Tetragonal Ni9AuPb2 from first principles

Ni9AuPb2 was modelled from Ni9InSn2 (P4/mmm) by replacing In by Au, then replacing Sn by Pb.

Structure relaxed by r2SCAN in the program VASP. Relaxed separately: PBEsol (VASP) and the machine-learned potential SevenNet-l3i5.

Computing times, on virtual CPUs of a shared Intel Xeon server
Method | k-points | One run
r2SCAN (VASP) | 9×9×3 | not given
PBEsol (VASP) | 9×9×3 | not given
SevenNet-l3i5 | n/a | under 1 s on 1 CPU
PBEsol+DMFT (w2dynamics) | 10×10×4 | 16 min on 16 CPUs
One run is the wall time to compute the 12-atom cell from scratch, at fixed geometry with those k-points, plus any analysis of its bands, orbitals and charges, which differs between methods. DMFT's k-points and times are for primitive cells, which can have fewer atoms, and one run covers its bands and all the iterations of its loop.

r2SCAN tends to overstate a metal's moments. The density of states is a broadened average over interpolated bands, and can be 20% or more from the value at the Fermi level itself. The spins were started parallel, and another order may lie lower.

Tetragonal, P4/mmm (No. 123), with a = 3.739 Å, c = 11.188 Å
Ni 1a (0, 0, 0), 2e (0, 1/2, 1/2), 2g (0, 0, 0.3318), 4i (0, 1/2, 0.1596)
Au 1c (1/2, 1/2, 0)
Pb 2h (1/2, 1/2, 0.3291)

Property | Method and value
Formation energy (eV/atom) | r2SCAN gives 0.169, PBEsol gives 0.117, SevenNet-l3i5 gives 0.120
Spin moment per atom (μB) | r2SCAN gives 0.22, PBEsol gives 0.15
Volume per atom (Å³) | r2SCAN gives 13.04, PBEsol gives 12.80, SevenNet-l3i5 gives 13.37
Bulk modulus (GPa) | SevenNet-l3i5 gives 154
Density of states within 0.4 eV of E_F (states/eV per atom) | r2SCAN gives 1.00, PBEsol gives 1.29

It has no band gap in r2SCAN, and the states at the Fermi level are mainly Ni d. Dynamical mean-field theory (PBEsol+DMFT in w2dynamics; U = 8.5 eV and J = 0.93 eV on Ni d) describes the paramagnet at 600 K. Such results depend on U and J. The paramagnet is a Fermi liquid. It has a mass enhancement of 2.0 and no large unscreened d moment.

At 0 K, SevenNet-l3i5 finds no imaginary vibration in a supercell of 48 atoms. In r2SCAN it is unstable against its elements.